Relaxed structures from a DFT study of Si on As's site in As2Se3 (P21/c)

They can include metastable forms and reference structures, such as a clean host or a free molecule. Learned potentials proposed many of the starting structures, and made any amorphous part.

A periodic cell (As23Se36Si, charge +1), relaxed in DD-RSH-CAM:
60
Lattice="0 9.9959 0 0.1042 0 12.0943 12.9675 0 0.0064" pbc="T T T"
As 3.778 6.756 0.148
As 8.116 6.804 0.128
As 12.461 6.792 0.157
Se 8.767 8.845 1.149
Se 0.13 8.823 1.204
Se 4.41 8.794 1.193
Se 6.235 2.006 1.485
Se 10.59 2.064 1.549
Se 1.873 2.019 1.567
Se 2.25 5.938 1.845
Se 6.608 5.968 1.828
Se 10.91 5.979 1.842
As 5.987 8.046 2.847
As 10.331 8.079 2.827
As 1.672 8.024 2.871
As 4.784 3.035 3.158
As 9.068 3.09 3.156
As 0.488 3.03 3.295
Se 8.455 0.957 4.074
Se 4.244 0.935 4.195
Se 12.795 0.945 4.303
Se 0.286 7.004 4.58
Se 4.625 7.017 4.567
Se 8.965 7.052 4.553
Se 6.326 3.822 4.825
Se 2.101 3.772 4.913
Se 10.577 3.79 4.889
As 6.957 1.748 5.797
As 11.043 1.652 5.825
As 2.768 1.737 5.942
As 1.679 8.181 6.198
As 5.998 8.205 6.187
As 10.384 8.177 6.178
Se 6.689 6.189 7.241
Se 8.413 2.964 7.348
Se 2.344 6.151 7.25
Se 10.99 6.152 7.263
Se 12.399 2.65 7.617
Se 4.176 2.905 7.559
Se 8.821 9.066 7.823
Se 0.175 9.024 7.895
Se 4.484 9.03 7.888
As 3.895 6.94 8.906
As 12.573 6.941 8.913
As 8.235 7.002 8.898
As 7.276 1.891 9.144
As 2.777 1.93 9.282
Si 11.381 2.383 9.625
Se 6.694 3.918 10.233
Se 2.194 4.024 10.31
Se 9.405 1.232 10.382
Se 10.785 4.393 10.465
Se 2.508 7.95 10.621
Se 6.843 8.002 10.612
Se 11.212 7.998 10.623
Se 4.352 1.147 10.91
Se 12.837 1.271 10.981
As 5.057 3.182 11.894
As 9.35 3.131 11.971
As 0.677 3.269 12.042

A periodic cell (As23Se36Si, net moment 1 μB), relaxed in DD-RSH-CAM:
60
Lattice="0 9.9959 0 0.1042 0 12.0943 12.9675 0 0.0064" pbc="T T T"
As 8.11 6.775 0.149
As 3.772 6.75 0.157
As 12.42 6.779 0.153
Se 0.11 8.818 1.183
Se 4.418 8.792 1.189
Se 8.75 8.823 1.172
Se 1.889 2.024 1.496
Se 6.25 2.013 1.47
Se 10.588 2.07 1.499
Se 2.238 5.945 1.852
Se 6.595 5.954 1.853
Se 10.895 5.971 1.858
As 10.311 8.073 2.848
As 1.656 8.044 2.854
As 5.987 8.045 2.852
As 0.524 3.035 3.228
As 4.839 3.018 3.18
As 9.154 3.06 3.188
Se 4.265 0.926 4.204
Se 8.543 0.951 4.155
Se 12.878 0.95 4.25
Se 0.276 7.038 4.578
Se 4.62 7.035 4.58
Se 8.942 7.062 4.578
Se 6.381 3.807 4.848
Se 2.129 3.795 4.854
Se 10.683 3.796 4.886
As 11.3 1.74 5.92
As 2.75 1.758 5.908
As 7.043 1.762 5.87
As 1.662 8.216 6.2
As 6.003 8.215 6.201
As 10.337 8.231 6.197
Se 2.317 6.175 7.237
Se 6.677 6.182 7.237
Se 10.97 6.193 7.244
Se 4.138 2.923 7.538
Se 8.467 2.945 7.457
Se 12.675 2.91 7.547
Se 4.484 9.028 7.902
Se 0.154 9.055 7.897
Se 8.802 9.061 7.888
As 3.881 6.931 8.897
As 8.226 6.966 8.905
As 12.532 6.963 8.91
As 7.206 1.9 9.226
As 2.753 1.931 9.263
Si 11.406 2.239 9.391
Se 6.585 3.976 10.246
Se 2.166 4.022 10.274
Se 10.817 4.255 10.329
Se 2.508 7.94 10.623
Se 6.828 7.952 10.624
Se 11.16 7.987 10.628
Se 8.994 1.218 10.723
Se 4.33 1.164 10.907
Se 12.83 1.228 10.905
As 5.009 3.2 11.922
As 0.626 3.221 11.971
As 9.326 3.238 11.956

A periodic cell (As23Se36Si, charge -1), relaxed in DD-RSH-CAM:
60
Lattice="0 9.9959 0 0.1042 0 12.0943 12.9675 0 0.0064" pbc="T T T"
As 12.411 6.749 0.143
As 3.8 6.757 0.156
As 8.136 6.759 0.154
Se 0.123 8.795 1.162
Se 4.461 8.803 1.176
Se 8.774 8.811 1.181
Se 1.925 2.037 1.479
Se 6.214 2.043 1.474
Se 10.561 2.032 1.467
Se 2.28 5.946 1.856
Se 6.613 5.951 1.861
Se 10.897 5.956 1.861
As 1.672 8.051 2.839
As 6.024 8.055 2.846
As 10.333 8.063 2.857
As 0.54 3.042 3.184
As 4.812 3.028 3.195
As 9.19 3.023 3.198
Se 4.232 0.941 4.216
Se 8.558 0.945 4.215
Se 12.928 0.961 4.223
Se 0.302 7.05 4.571
Se 4.649 7.061 4.579
Se 8.953 7.068 4.585
Se 2.112 3.828 4.833
Se 6.378 3.804 4.855
Se 10.731 3.789 4.871
As 2.708 1.8 5.909
As 7.042 1.782 5.913
As 11.434 1.787 5.978
As 1.682 8.232 6.197
As 6.033 8.232 6.208
As 10.338 8.245 6.217
Se 2.342 6.187 7.228
Se 6.69 6.182 7.224
Se 10.989 6.184 7.223
Se 4.101 2.956 7.534
Se 8.429 2.954 7.527
Se 12.793 2.972 7.562
Se 4.508 9.041 7.904
Se 0.157 9.051 7.886
Se 8.842 9.059 7.932
As 3.91 6.936 8.89
As 8.251 6.942 8.892
As 12.528 6.952 8.901
Si 11.395 1.899 9.211
As 2.697 1.959 9.254
As 7.054 1.953 9.258
Se 10.83 4.003 10.223
Se 6.449 4.055 10.247
Se 2.154 4.057 10.261
Se 2.532 7.936 10.617
Se 6.86 7.933 10.617
Se 11.158 7.965 10.625
Se 4.282 1.187 10.906
Se 8.585 1.198 10.931
Se 12.951 1.181 10.872
As 0.614 3.181 11.933
As 4.934 3.221 11.945
As 9.321 3.251 11.908
